Crystal record: KBiTiO4 (P4/nmm)

KBiTiO4 was derived from KLaTiO4 (P4/nmm) by replacing La by Bi.

How was it computed?
Structure relaxed by PBEsol in the program VASP. Also run on that structure: SCAN (VASP). Relaxed separately: the machine-learned potential MACE-MPA-0.

Computing times, on virtual CPUs of a shared server
Method | k-points | One run
PBEsol (VASP) | 9×9×3 | 2.9 min on 4 CPUs
SCAN (VASP) | 9×9×3 | 5.7 min on 4 CPUs
MACE-MPA-0 | n/a | under 1 s on 1 CPU
One run is the wall time to compute the 14-atom cell from scratch, at fixed geometry with those k-points, plus any analysis of its bands, orbitals and charges, which differs between methods.

A machine-learned potential finds that this structure, once disturbed, distorts and gains at least 31 meV per atom. Spin-orbit coupling is left out of the properties listed below, though the crystal holds Bi. In PBEsol, the valence edge lies off the points of symmetry and was only roughly located, which at times puts the hole mass 10% or more off.

Where are the atoms?
Tetragonal, P4/nmm (No. 129, origin choice 1), with a = 3.811 Å, c = 13.306 Å
O 4f (0, 0, 0.2242), 2c (1/2, 0, 0.3864), 2c (1/2, 0, 0.0689)
K 2c (0, 1/2, 0.4060)
Ti 2c (1/2, 0, 0.2551)
Bi 2c (0, 1/2, 0.1027)

K has 5 O at 2.71 to 2.76 Å; Ti has 6 O at 1.75 to 2.48 Å.

What does the calculation predict?
Property | PBEsol | MACE-MPA-0 | SCAN
Band gap (eV) | 2.15 | n/a | 2.63
Formation energy (eV/atom) | −2.222 | −2.262 | n/a
Volume per atom (Å³) | 13.80 | 14.45 | n/a
Harmonic-mean electron mass (m_e) | 0.838 | n/a | 0.910
Harmonic-mean hole mass (m_e) | 0.95 | n/a | 0.95
Highest TO phonon at Γ (cm⁻¹) | n/a | 852 | n/a

In PBEsol the gap is indirect; the valence edge is mainly O p and Bi s; the conduction edge is mainly Ti d.

What is known of its stability?
At 0 K, local-orbital AM05 in the program SIESTA finds it unstable, with imaginary vibration at the zone centre (down to 142i cm⁻¹).